Relaxed structures: RbAuI4O12

In RbAuI4O12, every Au atom was replaced by Al, Sc, As or In. Each began in the structure of RbAuI4O12, and the atoms and the lattice relaxed within its symmetry.

RbAuI4O12 (C2), relaxed in HSE06 (VASP):
{"group": "C2", "cell": {"a": 13.763, "b": 5.732, "c": 8.349, "beta": 108.13}, "sites": [["Au", "2b", 0, 0.1832, 0.5], ["I", "4c", 0.1508, 0.4758, 0.3413], ["I", "4c", 0.1808, 0.4172, 0.8335], ["O", "4c", 0.0286, 0.5587, 0.2064], ["O", "4c", 0.1012, 0.1645, 0.7262], ["O", "4c", 0.1128, 0.1805, 0.3988], ["O", "4c", 0.1542, 0.6222, 0.5316], ["O", "4c", 0.1976, 0.2932, 0.0368], ["O", "4c", 0.2029, 0.824, 0.1967], ["Rb", "2a", 0, 0.9858, 0]]}

RbAuI4O12 (C2), relaxed in PBEsol (Quantum ESPRESSO):
{"group": "C2", "cell": {"a": 13.399, "b": 5.607, "c": 8.083, "beta": 108.01}, "sites": [["Au", "2b", 0, 0.169, 0.5], ["I", "4c", 0.1579, 0.4798, 0.3467], ["I", "4c", 0.1788, 0.4297, 0.8365], ["O", "4c", 0.0291, 0.5524, 0.2025], ["O", "4c", 0.1002, 0.1514, 0.7376], ["O", "4c", 0.1226, 0.166, 0.4094], ["O", "4c", 0.1511, 0.6304, 0.5446], ["O", "4c", 0.1995, 0.8282, 0.1954], ["O", "4c", 0.2016, 0.2987, 0.0539], ["Rb", "2a", 0, 0.9989, 0]]}

RbAuI4O12 (C2), relaxed in r2SCAN (VASP):
{"group": "C2", "cell": {"a": 13.609, "b": 5.51, "c": 8.367, "beta": 108.72}, "sites": [["Au", "2b", 0, 0.1665, 0.5], ["I", "4c", 0.1547, 0.4752, 0.3449], ["I", "4c", 0.1783, 0.4272, 0.8326], ["O", "4c", 0.0294, 0.5484, 0.2005], ["O", "4c", 0.1014, 0.1495, 0.7316], ["O", "4c", 0.119, 0.1644, 0.4083], ["O", "4c", 0.1502, 0.6362, 0.5303], ["O", "4c", 0.1993, 0.301, 0.0404], ["O", "4c", 0.2023, 0.8347, 0.1975], ["Rb", "2a", 0, 0.0017, 0]]}

RbAlI4O12 (C2), relaxed in PBEsol (Quantum ESPRESSO):
{"group": "C2", "cell": {"a": 12.93, "b": 5.411, "c": 8.916, "beta": 112.11}, "sites": [["Al", "2b", 0, 0.0581, 0.5], ["I", "4c", 0.1379, 0.5485, 0.3695], ["I", "4c", 0.171, 0.3403, 0.8209], ["O", "4c", 0.0157, 0.5061, 0.1866], ["O", "4c", 0.0853, 0.0614, 0.7245], ["O", "4c", 0.1038, 0.8192, 0.4672], ["O", "4c", 0.1047, 0.3096, 0.4978], ["O", "4c", 0.1939, 0.7769, 0.2002], ["O", "4c", 0.2046, 0.2325, 0.0252], ["Rb", "2a", 0, 0.994, 0]]}

RbAlI4O12 (C2), relaxed in r2SCAN (VASP):
{"group": "C2", "cell": {"a": 13.029, "b": 5.356, "c": 8.925, "beta": 111.3}, "sites": [["Al", "2b", 0, 0.0498, 0.5], ["I", "4c", 0.1369, 0.5404, 0.3662], ["I", "4c", 0.1685, 0.3466, 0.8166], ["O", "4c", 0.0227, 0.5009, 0.1815], ["O", "4c", 0.0895, 0.0626, 0.7224], ["O", "4c", 0.0966, 0.8062, 0.4591], ["O", "4c", 0.0996, 0.2999, 0.4849], ["O", "4c", 0.2006, 0.8011, 0.2124], ["O", "4c", 0.203, 0.2438, 0.019], ["Rb", "2a", 0, 0.9884, 0]]}

RbScI4O12 (C2), relaxed in PBEsol (Quantum ESPRESSO):
{"group": "C2", "cell": {"a": 12.84, "b": 5.575, "c": 8.908, "beta": 110.22}, "sites": [["I", "4c", 0.1463, 0.5283, 0.3578], ["I", "4c", 0.1722, 0.356, 0.8313], ["O", "4c", 0.0206, 0.5009, 0.1851], ["O", "4c", 0.0934, 0.0808, 0.7408], ["O", "4c", 0.1127, 0.7858, 0.462], ["O", "4c", 0.1145, 0.2989, 0.4895], ["O", "4c", 0.194, 0.7965, 0.1968], ["O", "4c", 0.2058, 0.2596, 0.0362], ["Rb", "2a", 0, 0.9898, 0], ["Sc", "2b", 0, 0.0379, 0.5]]}

RbScI4O12 (C2), relaxed in r2SCAN (VASP):
{"group": "C2", "cell": {"a": 12.982, "b": 5.558, "c": 8.929, "beta": 109.65}, "sites": [["I", "4c", 0.1452, 0.5223, 0.3538], ["I", "4c", 0.1712, 0.361, 0.8291], ["O", "4c", 0.0257, 0.4982, 0.1806], ["O", "4c", 0.0967, 0.0853, 0.7398], ["O", "4c", 0.1079, 0.7741, 0.4558], ["O", "4c", 0.1118, 0.2907, 0.4778], ["O", "4c", 0.1989, 0.8113, 0.2032], ["O", "4c", 0.2044, 0.2684, 0.0316], ["Rb", "2a", 0, 0.9858, 0], ["Sc", "2b", 0, 0.0325, 0.5]]}

RbAsI4O12 (C2), relaxed in PBEsol (Quantum ESPRESSO):
{"group": "C2", "cell": {"a": 13.12, "b": 5.512, "c": 8.79, "beta": 110.34}, "sites": [["As", "2b", 0, 0.0681, 0.5], ["I", "4c", 0.1505, 0.5045, 0.3486], ["I", "4c", 0.1708, 0.3654, 0.8326], ["O", "4c", 0.0143, 0.5486, 0.2014], ["O", "4c", 0.0847, 0.0937, 0.7453], ["O", "4c", 0.1059, 0.2923, 0.496], ["O", "4c", 0.1641, 0.754, 0.4875], ["O", "4c", 0.1991, 0.7714, 0.1897], ["O", "4c", 0.1997, 0.27, 0.0405], ["Rb", "2a", 0, 0.9733, 0]]}

RbAsI4O12 (C2), relaxed in r2SCAN (VASP):
{"group": "C2", "cell": {"a": 13.311, "b": 5.459, "c": 8.889, "beta": 109.91}, "sites": [["As", "2b", 0, 0.0703, 0.5], ["I", "4c", 0.1486, 0.4963, 0.3449], ["I", "4c", 0.1715, 0.368, 0.8307], ["O", "4c", 0.0177, 0.5527, 0.2022], ["O", "4c", 0.0872, 0.0994, 0.7412], ["O", "4c", 0.1004, 0.2888, 0.4855], ["O", "4c", 0.167, 0.7435, 0.4832], ["O", "4c", 0.1964, 0.274, 0.0333], ["O", "4c", 0.2023, 0.7743, 0.1913], ["Rb", "2a", 0, 0.9767, 0]]}

RbInI4O12 (C2), relaxed in PBEsol (Quantum ESPRESSO):
{"group": "C2", "cell": {"a": 13.141, "b": 5.531, "c": 9.051, "beta": 111.21}, "sites": [["I", "4c", 0.1461, 0.5433, 0.3659], ["I", "4c", 0.1769, 0.336, 0.8357], ["In", "2b", 0, 0.0553, 0.5], ["O", "4c", 0.019, 0.5, 0.2017], ["O", "4c", 0.0952, 0.0597, 0.7445], ["O", "4c", 0.1188, 0.34, 0.5145], ["O", "4c", 0.1231, 0.8295, 0.454], ["O", "4c", 0.1906, 0.7598, 0.1792], ["O", "4c", 0.2042, 0.2321, 0.0359], ["Rb", "2a", 0, 0.9851, 0]]}
